Relaxed structures: Ti3NbRu4

One point defect at a time was put into Ti3NbRu4: Ti vacancy (site 1 of 2); B interstitial. The perfect cell has 32 atoms. Its lattice was held, and the atoms relaxed.

Ti3NbRu4 (P4/mmm), relaxed in PBEsol:
{"group": "P4/mmm", "cell": {"a": 3.06, "c": 12.343}, "sites": [["Nb", "1a", 0, 0, 0], ["Ru", "2h", 0.5, 0.5, 0.1336], ["Ru", "2h", 0.5, 0.5, 0.377], ["Ti", "1b", 0, 0, 0.5], ["Ti", "2g", 0, 0, 0.255]]}

Ti3NbRu4 (P4/mmm), relaxed in r2SCAN+SOC:
{"group": "P4/mmm", "cell": {"a": 3.082, "c": 12.41}, "sites": [["Nb", "1a", 0, 0, 0], ["Ru", "2h", 0.5, 0.5, 0.1329], ["Ru", "2h", 0.5, 0.5, 0.3768], ["Ti", "1b", 0, 0, 0.5], ["Ti", "2g", 0, 0, 0.2547]]}

A neutral Ti vacancy (site 1 of 2) in Ti3NbRu4 (P4/mmm), 32-atom cell, relaxed in r2SCAN:
{"group": "I4mm", "cell": {"a": 6.162, "c": 24.825}, "sites": [["Nb", "2a", 0, 0, 0.4966], ["Nb", "2a", 0, 0, 0.9978], ["Nb", "4b", 0, 0.5, 0.4985], ["Ru", "8c", 0.2491, 0.2491, 0.812], ["Ru", "8c", 0.2491, 0.2491, 0.5645], ["Ru", "8c", 0.2492, 0.2492, 0.1881], ["Ru", "8c", 0.2497, 0.2497, 0.9351], ["Ti", "2a", 0, 0, 0.1278], ["Ti", "2a", 0, 0, 0.2548], ["Ti", "2a", 0, 0, 0.6276], ["Ti", "2a", 0, 0, 0.7525], ["Ti", "2a", 0, 0, 0.8724], ["Ti", "4b", 0, 0.5, 0.1274], ["Ti", "4b", 0, 0.5, 0.2513], ["Ti", "4b", 0, 0.5, 0.3724]]}

A neutral Ti vacancy (site 1 of 2) in Ti3NbRu4 (P4/mmm), 32-atom cell, relaxed in PBEsol:
{"group": "I4mm", "cell": {"a": 6.12, "c": 24.687}, "sites": [["Nb", "2a", 0, 0, 0.497], ["Nb", "2a", 0, 0, 0.9976], ["Nb", "4b", 0, 0.5, 0.4983], ["Ru", "8c", 0.2491, 0.2491, 0.5648], ["Ru", "8c", 0.2492, 0.2492, 0.1883], ["Ru", "8c", 0.2492, 0.2492, 0.4344], ["Ru", "8c", 0.2499, 0.2499, 0.8122], ["Ti", "2a", 0, 0, 0.1276], ["Ti", "2a", 0, 0, 0.2545], ["Ti", "2a", 0, 0, 0.6277], ["Ti", "2a", 0, 0, 0.7525], ["Ti", "2a", 0, 0, 0.8725], ["Ti", "4b", 0, 0.5, 0.1273], ["Ti", "4b", 0, 0.5, 0.2514], ["Ti", "4b", 0, 0.5, 0.3724]]}

A neutral Ti vacancy (site 1 of 2) in Ti3NbRu4 (P4/mmm), 32-atom cell, relaxed in r2SCAN+SOC:
{"group": "I4mm", "cell": {"a": 6.163, "c": 24.821}, "sites": [["Nb", "2a", 0, 0, 0.4966], ["Nb", "2a", 0, 0, 0.9978], ["Nb", "4b", 0, 0.5, 0.4985], ["Ru", "8c", 0.2491, 0.2491, 0.812], ["Ru", "8c", 0.2491, 0.2491, 0.5645], ["Ru", "8c", 0.2492, 0.2492, 0.1881], ["Ru", "8c", 0.2497, 0.2497, 0.9351], ["Ti", "2a", 0, 0, 0.1278], ["Ti", "2a", 0, 0, 0.2548], ["Ti", "2a", 0, 0, 0.6276], ["Ti", "2a", 0, 0, 0.7525], ["Ti", "2a", 0, 0, 0.8724], ["Ti", "4b", 0, 0.5, 0.1274], ["Ti", "4b", 0, 0.5, 0.2514], ["Ti", "4b", 0, 0.5, 0.3723]]}

A neutral B interstitial in Ti3NbRu4 (P4/mmm), 32-atom cell, relaxed in r2SCAN:
{"group": "I4/mmm", "cell": {"a": 6.162, "c": 24.825}, "sites": [["B", "2b", 0, 0, 0.5], ["Nb", "8h", 0.2477, 0.2477, 0.5], ["Ru", "4e", 0, 0, 0.0663], ["Ru", "4e", 0, 0, 0.1887], ["Ru", "4e", 0, 0, 0.3077], ["Ru", "4e", 0, 0, 0.4202], ["Ru", "8g", 0, 0.5, 0.0679], ["Ru", "8g", 0, 0.5, 0.1892], ["Ti", "8f", 0.25, 0.25, 0.25], ["Ti", "16m", 0.248, 0.248, 0.1284]]}

A neutral B interstitial in Ti3NbRu4 (P4/mmm), 32-atom cell, relaxed in PBEsol:
{"group": "I4/mmm", "cell": {"a": 6.12, "c": 24.687}, "sites": [["B", "2a", 0, 0, 0], ["Nb", "8h", 0.2485, 0.2485, 0], ["Ru", "4e", 0, 0, 0.0798], ["Ru", "4e", 0, 0, 0.1922], ["Ru", "4e", 0, 0, 0.3113], ["Ru", "4e", 0, 0, 0.4335], ["Ru", "8g", 0, 0.5, 0.0681], ["Ru", "8g", 0, 0.5, 0.1892], ["Ti", "8f", 0.25, 0.25, 0.25], ["Ti", "16m", 0.2478, 0.2478, 0.3715]]}

A neutral B interstitial in Ti3NbRu4 (P4/mmm), 32-atom cell, relaxed in r2SCAN+SOC:
{"group": "I4/mmm", "cell": {"a": 6.163, "c": 24.821}, "sites": [["B", "2a", 0, 0, 0], ["Nb", "8h", 0.2477, 0.2477, 0], ["Ru", "4e", 0, 0, 0.0798], ["Ru", "4e", 0, 0, 0.1923], ["Ru", "4e", 0, 0, 0.3113], ["Ru", "4e", 0, 0, 0.4337], ["Ru", "8g", 0, 0.5, 0.0679], ["Ru", "8g", 0, 0.5, 0.1892], ["Ti", "8f", 0.25, 0.25, 0.25], ["Ti", "16m", 0.248, 0.248, 0.3716]]}
